Relaxed structures: Si8Ge7Sn

One point defect at a time was put into Si8Ge7Sn: Si vacancy (site 2 of 8); Sn-on-Si antisite (site 5 of 8). The perfect cell has 48 atoms. Its lattice was held, and the atoms relaxed.

Si8Ge7Sn (Cm), relaxed in PBE (VASP):
{"group": "Cm", "cell": {"a": 6.931, "b": 4.001, "c": 26.243, "beta": 95.05}, "sites": [["Ge", "2a", 0.0285, 0, 0.0852], ["Ge", "2a", 0.031, 0.5, 0.593], ["Ge", "2a", 0.0628, 0.5, 0.6884], ["Ge", "2a", 0.1542, 0.5, 0.9624], ["Ge", "2a", 0.2837, 0.5, 0.3512], ["Ge", "2a", 0.4371, 0.5, 0.8113], ["Ge", "2a", 0.4394, 0, 0.3184], ["Si", "2a", 0.1574, 0, 0.4722], ["Si", "2a", 0.1851, 0.5, 0.0551], ["Si", "2a", 0.1876, 0, 0.5627], ["Si", "2a", 0.2806, 0, 0.8417], ["Si", "2a", 0.3107, 0, 0.9319], ["Si", "2a", 0.3146, 0.5, 0.444], ["Si", "2a", 0.4062, 0.5, 0.7186], ["Si", "2a", 0.4087, 0, 0.2263], ["Sn", "2a", 0.0624, 0, 0.1875]]}

A neutral Si vacancy (site 2 of 8) in Si8Ge7Sn (Cm), 48-atom cell, spin-polarized, relaxed in PBE (VASP):
47
Lattice="-6.0022 -3.4653 0 0 -6.9307 0 2.0007 1.1551 26.1413" pbc="T T T"
Si -1.986 -5.768 1.516
Si -3.98 -2.298 1.513
Si 0.014 -2.301 1.516
Ge -3.975 -6.929 2.316
Ge -1.986 -3.444 2.316
Ge 0.009 0.005 2.302
Sn -0.327 -0.189 5.024
Sn -3.64 -7.121 5.058
Sn -1.985 -3.057 5.058
Si -3.995 -4.61 5.867
Si 0.013 -4.62 5.867
Ge -2.029 -1.171 8.039
Ge -4.019 -4.628 8.285
Ge -0.015 -4.632 8.285
Ge -2.018 -5.833 9.091
Ge -3.983 -2.299 9.105
Ge -0.059 -2.297 9.091
Si -2.012 -5.797 11.542
Si -4.001 -2.31 11.549
Si -0.024 -2.309 11.542
Si -4.015 -6.935 12.287
Si -2.011 -3.475 12.287
Si -0.011 -0.006 12.289
Si -4.01 -6.931 14.67
Si -2.006 -3.473 14.67
Si -0.004 -0.002 14.671
Ge -4.007 -4.624 15.476
Ge -0.006 -4.623 15.476
Ge -2.008 -1.159 15.47
Ge -4.003 -4.622 17.986
Ge -0.002 -4.621 17.986
Ge -2.002 -1.156 17.982
Si -2.002 -5.778 18.784
Si -4.004 -2.312 18.783
Si -0.002 -2.31 18.784
Ge -1.997 -5.774 21.224
Ge -4 -2.309 21.223
Ge 0.003 -2.308 21.224
Si -3.998 -6.93 22.028
Si -1.998 -3.463 22.028
Si 0.003 0.001 22.037
Si -3.994 -6.927 24.4
Si -1.994 -3.461 24.4
Si 0.009 0.005 24.414
Ge -3.987 -4.622 25.209
Ge 0.006 -4.607 25.209
Ge -1.997 -1.153 25.208

A neutral Sn-on-Si antisite (site 5 of 8) in Si8Ge7Sn (Cm), 48-atom cell, relaxed in PBE (VASP):
48
Lattice="-6.0022 -3.4653 0 0 -6.9307 0 2.0007 1.1551 26.1413" pbc="T T T"
Si -4.003 -9.238 1.442
Si -1.999 -5.778 1.442
Si 0 -2.31 1.442
Ge -4.001 -6.929 2.224
Ge -2.002 -3.466 2.211
Ge 0.001 0 2.224
Sn -4.001 -6.93 4.888
Sn -2.001 -3.465 4.868
Sn 0.001 0 4.888
Si -3.995 -4.617 5.887
Si -0.006 -4.617 5.885
Si -2 -1.162 5.885
Ge -3.991 -4.615 8.285
Ge -0.011 -4.615 8.284
Ge -2.001 -1.167 8.284
Ge -4.018 -9.232 9.134
Ge -2.001 -5.795 9.134
Ge 0.016 -2.301 9.133
Si -4.016 -9.233 11.549
Si -2.001 -5.792 11.549
Si 0.014 -2.302 11.549
Si -2.001 -3.465 12.163
Si -4.001 -6.931 12.33
Si 0 0 12.33
Si -4.002 -6.931 14.713
Sn -2.001 -3.465 14.724
Si 0 0 14.713
Ge -2.001 -7.924 15.573
Ge -4.142 -4.702 15.573
Ge 0.14 -4.702 15.573
Ge -2.001 -8.063 18.05
Ge -4.022 -4.632 18.049
Ge 0.02 -4.632 18.05
Si -2.001 -5.764 18.829
Si -3.992 -2.316 18.829
Si -0.01 -2.316 18.829
Ge -2.001 -5.766 21.245
Ge -3.993 -2.315 21.245
Ge -0.009 -2.315 21.245
Si -4.002 -6.931 22.024
Si -2 -3.465 22.048
Si 0 0 22.024
Si -4.002 -6.93 24.376
Si -2 -3.465 24.392
Si 0 0 24.376
Ge -2.001 -8.083 25.168
Ge -4.002 -4.621 25.168
Ge 0.002 -4.622 25.168
